Relaxed structures: Lu2Si2O7

In Lu2Si2O7, one Si atom in 6 was replaced by Rh or Re. All runs used one cell of 33 atoms, in which the atoms and the lattice relaxed.

Lu2Si2O7 (C2/m), relaxed in HSE03:
{"group": "C2/m", "cell": {"a": 6.764, "b": 8.874, "c": 4.734, "beta": 102.12}, "sites": [["Lu", "4g", 0, 0.3082, 0], ["O", "2c", 0, 0, 0.5], ["O", "4i", 0.1161, 0.5, 0.2859], ["O", "8j", 0.2352, 0.1508, 0.2191], ["Si", "4i", 0.2193, 0, 0.4104]]}

Rh substituting for Si in Lu2Si2O7 (C2/m), 1 in 6, spin-polarized, relaxed in HSE06:
33
Lattice="-5.7268 0.0213 -4.7677 -4.3193 -4.4711 4.7915 -4.3202 4.4303 4.753" pbc="T T T"
Rh -4.258 0.082 -2.81
O -6.108 0.384 -2.267
Si -7.659 0.078 -1.976
O -7.95 -1.272 -1.103
O -8.143 1.368 -1.082
O -3.829 -0.05 -1.016
Lu -6.681 -2.695 -0.121
Lu -6.693 2.657 -0.15
O -8.66 -3.049 0.678
O -8.66 3.015 0.862
O -5.344 -1.385 1.09
O -5.365 1.333 1.07
O -9.564 -0.029 1.379
O -2.77 -0.018 1.401
Si -5.64 -0.022 1.949
O -7.201 -0.039 2.344
Si -8.75 -0.043 2.792
O -11.584 -0.051 3.385
O -4.852 -0.019 3.372
O -5.709 -3.131 3.735
O -9.004 -1.376 3.719
O -9.012 1.286 3.716
O -5.685 3.069 3.727
Lu -4.356 -1.686 4.716
Lu -4.361 1.64 4.748
Lu -7.673 -2.778 4.916
Lu -7.666 2.68 4.89
O -6.305 -1.364 5.833
O -6.305 1.289 5.869
O -10.812 -0.055 6.278
Si -6.648 -0.051 6.735
O -8.28 -0.055 6.991
Si -9.797 -0.058 7.62

Rh substituting for Si in Lu2Si2O7 (C2/m), 1 in 6, spin-polarized, relaxed in PBEsol:
33
Lattice="-5.7081 0.0194 -4.7643 -4.3053 -4.4461 4.7866 -4.3029 4.4017 4.7474" pbc="T T T"
Rh -4.249 0.077 -2.797
O -6.084 0.46 -2.224
Si -7.643 0.079 -1.973
O -7.917 -1.28 -1.092
O -8.146 1.375 -1.086
O -3.823 -0.046 -1
Lu -6.665 2.618 -0.163
Lu -6.659 -2.691 -0.1
O -8.645 -3.048 0.652
O -8.625 2.988 0.832
O -5.314 -1.4 1.09
O -5.329 1.341 1.066
O -9.549 -0.035 1.364
O -2.761 -0.028 1.386
Si -5.605 -0.023 1.945
O -7.177 -0.031 2.327
Si -8.73 -0.043 2.784
O -11.513 -0.06 3.391
O -4.818 -0.023 3.377
O -5.704 -3.102 3.728
O -8.966 -1.379 3.722
O -8.99 1.296 3.71
O -5.683 3.028 3.726
Lu -4.344 -1.683 4.709
Lu -4.352 1.633 4.748
Lu -7.644 -2.756 4.902
Lu -7.64 2.651 4.874
O -6.266 -1.376 5.824
O -6.277 1.294 5.865
O -10.774 -0.075 6.249
Si -6.608 -0.057 6.734
O -8.245 -0.069 6.987
Si -9.77 -0.069 7.608

Rh substituting for Si in Lu2Si2O7 (C2/m), 1 in 6, spin-polarized, relaxed in r2SCAN:
33
Lattice="-5.7276 0.0228 -4.7622 -4.3204 -4.4578 4.7881 -4.3156 4.4013 4.7398" pbc="T T T"
Rh -4.269 0.095 -2.799
O -6.114 0.48 -2.231
Si -7.664 0.09 -1.975
O -7.926 -1.264 -1.102
O -8.178 1.376 -1.093
O -3.85 -0.058 -0.995
Lu -6.687 2.621 -0.167
Lu -6.678 -2.692 -0.109
O -8.669 -3.04 0.646
O -8.651 2.975 0.865
O -5.332 -1.398 1.098
O -5.356 1.327 1.069
O -9.566 -0.043 1.367
O -2.754 -0.029 1.389
Si -5.634 -0.029 1.947
O -7.199 -0.046 2.328
Si -8.747 -0.057 2.778
O -11.57 -0.071 3.383
O -4.847 -0.026 3.37
O -5.726 -3.123 3.723
O -8.994 -1.388 3.709
O -9.012 1.273 3.703
O -5.692 3.037 3.712
Lu -4.364 -1.69 4.704
Lu -4.367 1.629 4.746
Lu -7.673 -2.772 4.908
Lu -7.663 2.643 4.872
O -6.295 -1.377 5.824
O -6.299 1.276 5.867
O -10.797 -0.08 6.248
Si -6.641 -0.067 6.732
O -8.271 -0.073 6.985
Si -9.795 -0.08 7.596

Rh substituting for Si in Lu2Si2O7 (C2/m), 1 in 6, spin-polarized, relaxed in HSE03:
33
Lattice="-5.7276 0.0217 -4.7683 -4.3207 -4.4729 4.7935 -4.3217 4.4317 4.7544" pbc="T T T"
Rh -4.26 0.084 -2.811
O -6.109 0.394 -2.268
Si -7.66 0.08 -1.976
O -7.947 -1.271 -1.103
O -8.146 1.369 -1.08
O -3.831 -0.051 -1.016
Lu -6.682 -2.696 -0.121
Lu -6.695 2.659 -0.149
O -8.662 -3.05 0.676
O -8.662 3.016 0.864
O -5.345 -1.386 1.091
O -5.367 1.333 1.071
O -9.566 -0.03 1.381
O -2.77 -0.019 1.402
Si -5.641 -0.023 1.95
O -7.203 -0.041 2.346
Si -8.751 -0.044 2.794
O -11.587 -0.052 3.387
O -4.853 -0.02 3.374
O -5.712 -3.133 3.737
O -9.006 -1.376 3.721
O -9.014 1.286 3.718
O -5.687 3.07 3.729
Lu -4.358 -1.687 4.718
Lu -4.363 1.64 4.75
Lu -7.676 -2.78 4.918
Lu -7.669 2.68 4.892
O -6.308 -1.365 5.835
O -6.308 1.289 5.871
O -10.815 -0.056 6.281
Si -6.651 -0.052 6.737
O -8.282 -0.055 6.994
Si -9.8 -0.059 7.623

Re substituting for Si in Lu2Si2O7 (C2/m), 1 in 6, spin-polarized, relaxed in HSE06:
33
Lattice="-5.7382 0 -4.7111 -4.3478 -4.4765 4.7391 -4.3478 4.4765 4.7391" pbc="T T T"
Re -4.271 0 -2.895
O -6.17 0 -2.295
Si -7.724 0 -1.949
O -8.101 -1.336 -1.072
O -3.844 0 -1.068
O -8.101 1.336 -1.072
Lu -6.707 -2.686 -0.098
Lu -6.707 2.686 -0.098
O -8.613 -2.813 1.031
O -8.613 2.813 1.031
O -5.38 -1.357 1.076
O -5.38 1.357 1.076
O -9.634 0 1.41
O -2.852 0 1.385
Si -5.675 0 1.943
O -7.238 0 2.348
Si -8.788 0 2.803
O -11.7 0 3.426
O -4.887 0 3.368
O -5.7 -3.131 3.721
O -9.06 -1.33 3.727
O -9.06 1.33 3.727
O -5.7 3.131 3.721
Lu -4.377 -1.658 4.706
Lu -4.377 1.658 4.706
Lu -7.71 -2.759 4.851
Lu -7.71 2.759 4.851
O -6.347 -1.333 5.806
O -6.347 1.333 5.806
O -10.805 0 6.201
Si -6.694 0 6.681
O -8.316 0 6.95
Si -9.831 0 7.564

Re substituting for Si in Lu2Si2O7 (C2/m), 1 in 6, spin-polarized, relaxed in PBEsol:
33
Lattice="-5.7228 0 -4.7157 -4.3263 -4.4457 4.7318 -4.3263 4.4457 4.7318" pbc="T T T"
Re -4.246 0 -2.907
O -6.144 0 -2.336
Si -7.703 0 -1.967
O -8.074 -1.344 -1.081
O -3.842 0 -1.079
O -8.074 1.344 -1.081
Lu -6.687 -2.676 -0.09
Lu -6.687 2.676 -0.09
O -8.582 -2.763 1.042
O -8.582 2.763 1.042
O -5.35 -1.369 1.069
O -5.35 1.369 1.069
O -9.618 0 1.387
O -2.867 0 1.371
Si -5.637 0 1.935
O -7.21 0 2.334
Si -8.766 0 2.788
O -11.628 0 3.418
O -4.849 0 3.371
O -5.689 -3.093 3.721
O -9.032 -1.337 3.718
O -9.032 1.337 3.718
O -5.689 3.093 3.721
Lu -4.356 -1.651 4.696
Lu -4.356 1.651 4.696
Lu -7.68 -2.731 4.83
Lu -7.68 2.731 4.83
O -6.307 -1.342 5.788
O -6.307 1.342 5.788
O -10.75 0 6.18
Si -6.64 0 6.67
O -8.267 0 6.945
Si -9.787 0 7.558

Re substituting for Si in Lu2Si2O7 (C2/m), 1 in 6, spin-polarized, relaxed in r2SCAN:
33
Lattice="-5.7321 0 -4.7032 -4.3527 -4.4402 4.7428 -4.3527 4.4402 4.7428" pbc="T T T"
Re -4.284 0 -2.881
O -6.161 0 -2.194
Si -7.737 0 -1.931
O -8.127 -1.34 -1.068
O -8.127 1.34 -1.068
O -3.888 0 -1.045
Lu -6.695 -2.649 -0.1
Lu -6.695 2.649 -0.1
O -8.584 -2.77 1.054
O -5.364 -1.358 1.094
O -5.364 1.358 1.094
O -8.584 2.77 1.054
O -9.639 0 1.41
O -2.828 0 1.372
Si -5.669 0 1.957
O -7.237 0 2.346
Si -8.787 0 2.799
O -4.886 0 3.385
O -11.705 0 3.45
O -5.725 -3.099 3.705
O -9.063 -1.329 3.725
O -9.063 1.329 3.725
O -5.725 3.099 3.705
Lu -4.384 -1.661 4.712
Lu -4.384 1.661 4.712
Lu -7.713 -2.727 4.852
Lu -7.713 2.727 4.852
O -6.34 -1.333 5.819
O -6.34 1.333 5.819
O -10.81 0 6.177
Si -6.696 0 6.693
O -8.323 0 6.943
Si -9.845 0 7.546

Re substituting for Si in Lu2Si2O7 (C2/m), 1 in 6, spin-polarized, relaxed in HSE03:
33
Lattice="-5.7393 0 -4.7125 -4.3488 -4.4781 4.7408 -4.3488 4.4781 4.7408" pbc="T T T"
Re -4.272 0 -2.896
O -6.172 0 -2.301
Si -7.725 0 -1.95
O -8.101 -1.336 -1.072
O -3.846 0 -1.069
O -8.101 1.336 -1.072
Lu -6.708 -2.688 -0.097
Lu -6.708 2.688 -0.097
O -8.616 -2.814 1.032
O -8.616 2.814 1.032
O -5.382 -1.357 1.076
O -5.382 1.357 1.076
O -9.636 0 1.411
O -2.854 0 1.386
Si -5.676 0 1.944
O -7.24 0 2.35
Si -8.789 0 2.805
O -11.703 0 3.427
O -4.888 0 3.369
O -5.701 -3.132 3.723
O -9.062 -1.331 3.728
O -9.062 1.331 3.728
O -5.701 3.132 3.723
Lu -4.378 -1.658 4.708
Lu -4.378 1.658 4.708
Lu -7.712 -2.76 4.853
Lu -7.712 2.76 4.853
O -6.349 -1.334 5.808
O -6.349 1.334 5.808
O -10.808 0 6.205
Si -6.695 0 6.683
O -8.318 0 6.952
Si -9.833 0 7.568
